Crystal record: Hf3Zr4In (Pmm2)

Hf3Zr4In was derived from Hf3Zr4Sn (Pmm2; itself made from HfZr by substitution) by replacing Sn by In.

Method
We optimised the atoms and lattice with plane-wave PBE in VASP, keeping the symmetry. We then ran r2SCAN+rVV10 (VASP) on the result. For comparison we relaxed it with the machine-learned potential MACE-MPA-0.

Computing times, on virtual CPUs of a shared server
Method | k-points | One run
PBE (VASP) | 12×4×7 | 3.2 min on 4 CPUs
r2SCAN+rVV10 (VASP) | 12×4×7 | 6.2 min on 6 CPUs
MACE-MPA-0 | n/a | under 1 s on 1 CPU
One run is the wall time to compute the 8-atom cell from scratch, at fixed geometry with those k-points, plus any analysis of its bands, orbitals and charges, which differs between methods.

The density of states is a broadened average over interpolated bands, and can be 20% or more from the value at the Fermi level itself.

Structure
The crystal is orthorhombic (Pmm2). Its primitive cell in POSCAR format:
Hf3Zr4In
1.0
0 0 -3.2023
0 10.2599 0
5.5616 0 0
Zr In Hf
4 1 3
Direct
0.5 0.744 0.003
0.5 0.256 0.003
0 0.7501 0.4967
0 0.2499 0.4967
0.5 0 0.6744
0 0.5 0.1687
0 0 0.1637
0.5 0.5 0.6605

Stability
At 0 K, MACE-MPA-0 finds no imaginary vibration in a supercell of 64 atoms.

Properties
Formation energy (eV/atom): PBE gives −0.061, MACE-MPA-0 gives −0.063
Volume per atom (Å³): PBE gives 22.84, MACE-MPA-0 gives 22.78
Bulk modulus (GPa): MACE-MPA-0 gives 98
Density of states at E_F (states/eV per atom): PBE gives 0.90, r2SCAN+rVV10 gives 0.78

It has no band gap in PBE, and the states at the Fermi level are mainly Zr d and Hf d.